Relaxed structures: WRu2Al

In WRu2Al, every Al atom was replaced by Ag, In or Pt. Each began in the structure of WRu2Al, and the atoms and the lattice relaxed within its symmetry.

WRu2Ag (Fm-3m), unstable to distortion according to a learned potential, relaxed in PBE (Quantum ESPRESSO):
{"group": "Fm-3m", "cell": {"a": 6.24}, "sites": [["Ag", "4a", 0, 0, 0], ["Ru", "8c", 0.25, 0.25, 0.25], ["W", "4b", 0, 0, 0.5]]}

WRu2Ag (Fm-3m), unstable to distortion according to a learned potential, relaxed in r2SCAN+SOC (our DFT code):
{"group": "Fm-3m", "cell": {"a": 6.198}, "sites": [["Ag", "4a", 0, 0, 0], ["Ru", "8c", 0.25, 0.25, 0.25], ["W", "4b", 0, 0, 0.5]]}

WRu2In (Fm-3m), unstable to distortion according to a learned potential, relaxed in PBE (Quantum ESPRESSO):
{"group": "Fm-3m", "cell": {"a": 6.322}, "sites": [["In", "4a", 0, 0, 0], ["Ru", "8c", 0.25, 0.25, 0.25], ["W", "4b", 0, 0, 0.5]]}

WRu2In (Fm-3m), unstable to distortion according to a learned potential, relaxed in r2SCAN+SOC (our DFT code):
{"group": "Fm-3m", "cell": {"a": 6.283}, "sites": [["In", "4a", 0, 0, 0], ["Ru", "8c", 0.25, 0.25, 0.25], ["W", "4b", 0, 0, 0.5]]}

WRu2Pt (Fm-3m), unstable to distortion according to a learned potential, relaxed in PBE (Quantum ESPRESSO):
{"group": "Fm-3m", "cell": {"a": 6.212}, "sites": [["Pt", "4a", 0, 0, 0], ["Ru", "8c", 0.25, 0.25, 0.25], ["W", "4b", 0, 0, 0.5]]}

WRu2Pt (Fm-3m), unstable to distortion according to a learned potential, relaxed in r2SCAN+SOC (our DFT code):
{"group": "Fm-3m", "cell": {"a": 6.173}, "sites": [["Pt", "4a", 0, 0, 0], ["Ru", "8c", 0.25, 0.25, 0.25], ["W", "4b", 0, 0, 0.5]]}

WRu2In (Fm-3m), held on the lattice of WRu2Al, relaxed in PBEsol (our DFT code):
{"group": "Fm-3m", "cell": {"a": 6.069}, "sites": [["In", "4a", 0, 0, 0], ["Ru", "8c", 0.25, 0.25, 0.25], ["W", "4b", 0, 0, 0.5]]}

WRu2In (Fm-3m), held on the lattice of WRu2Al, relaxed in PBE (Quantum ESPRESSO):
{"group": "Fm-3m", "cell": {"a": 6.127}, "sites": [["In", "4a", 0, 0, 0], ["Ru", "8c", 0.25, 0.25, 0.25], ["W", "4b", 0, 0, 0.5]]}

WRu2In (Fm-3m), held on the lattice of WRu2Al, relaxed in r2SCAN+SOC (our DFT code):
{"group": "Fm-3m", "cell": {"a": 6.09}, "sites": [["In", "4a", 0, 0, 0], ["Ru", "8c", 0.25, 0.25, 0.25], ["W", "4b", 0, 0, 0.5]]}
